Relaxed structures: Sc5AlN6

A uniaxial stress strained Sc5AlN6 along [100]. Positive strain is tensile. Indices refer to the conventional cell of the ordered crystal (C2/m). On the cubic axes of the simpler crystal in which Al and Sc aren't told apart, [100] is of the type <552>. The atoms and the rest of the lattice relaxed, so that the only stress is the imposed one.

Sc5AlN6 (C2/m), -1% uniaxial strain along [100], relaxed in PBE (Quantum ESPRESSO):
{"group": "C2/m", "cell": {"a": 16.146, "b": 3.147, "c": 5.467, "beta": 108.95}, "sites": [["Al", "2d", 0, 0.5, 0.5], ["N", "4i", 0.0778, 0, 0.4222], ["N", "4i", 0.0819, 0.5, 0.911], ["N", "4i", 0.2494, 0, 0.2524], ["Sc", "2a", 0, 0, 0], ["Sc", "4i", 0.1647, 0.5, 0.3348], ["Sc", "4i", 0.165, 0, 0.8311]]}

Sc5AlN6 (C2/m), -0.5% uniaxial strain along [100], relaxed in PBE (Quantum ESPRESSO):
{"group": "C2/m", "cell": {"a": 16.228, "b": 3.146, "c": 5.464, "beta": 109.08}, "sites": [["Al", "2d", 0, 0.5, 0.5], ["N", "4i", 0.0778, 0, 0.4221], ["N", "4i", 0.0818, 0.5, 0.9107], ["N", "4i", 0.2494, 0, 0.2524], ["Sc", "2a", 0, 0, 0], ["Sc", "4i", 0.1648, 0.5, 0.3346], ["Sc", "4i", 0.165, 0, 0.8311]]}

Sc5AlN6 (C2/m), +0.5% uniaxial strain along [100], relaxed in PBE (Quantum ESPRESSO):
{"group": "C2/m", "cell": {"a": 16.391, "b": 3.143, "c": 5.457, "beta": 109.35}, "sites": [["Al", "2d", 0, 0.5, 0.5], ["N", "4i", 0.0779, 0, 0.4218], ["N", "4i", 0.0817, 0.5, 0.9101], ["N", "4i", 0.2494, 0, 0.2523], ["Sc", "2a", 0, 0, 0], ["Sc", "4i", 0.1649, 0.5, 0.3342], ["Sc", "4i", 0.1649, 0, 0.831]]}

Sc5AlN6 (C2/m), +1% uniaxial strain along [100], relaxed in PBE (Quantum ESPRESSO):
{"group": "C2/m", "cell": {"a": 16.443, "b": 3.142, "c": 5.455, "beta": 109.21}, "sites": [["Al", "2d", 0, 0.5, 0.5], ["N", "4i", 0.078, 0, 0.7344], ["N", "4i", 0.0816, 0.5, 0.2536], ["N", "4i", 0.2494, 0, 0.2467], ["Sc", "2a", 0, 0, 0], ["Sc", "4i", 0.1649, 0, 0.4988], ["Sc", "4i", 0.165, 0.5, 0.9959]]}

Sc5AlN6 (C2/m), +1% uniaxial strain along [100], other dimensions held, relaxed in PBE (Quantum ESPRESSO):
{"group": "C2/m", "cell": {"a": 16.472, "b": 3.144, "c": 5.466, "beta": 109.38}, "sites": [["Al", "2d", 0, 0.5, 0.5], ["N", "4i", 0.0779, 0, 0.7341], ["N", "4i", 0.0817, 0.5, 0.2532], ["N", "4i", 0.2495, 0, 0.2466], ["Sc", "2a", 0, 0, 0], ["Sc", "4i", 0.1649, 0, 0.4987], ["Sc", "4i", 0.165, 0.5, 0.9958]]}
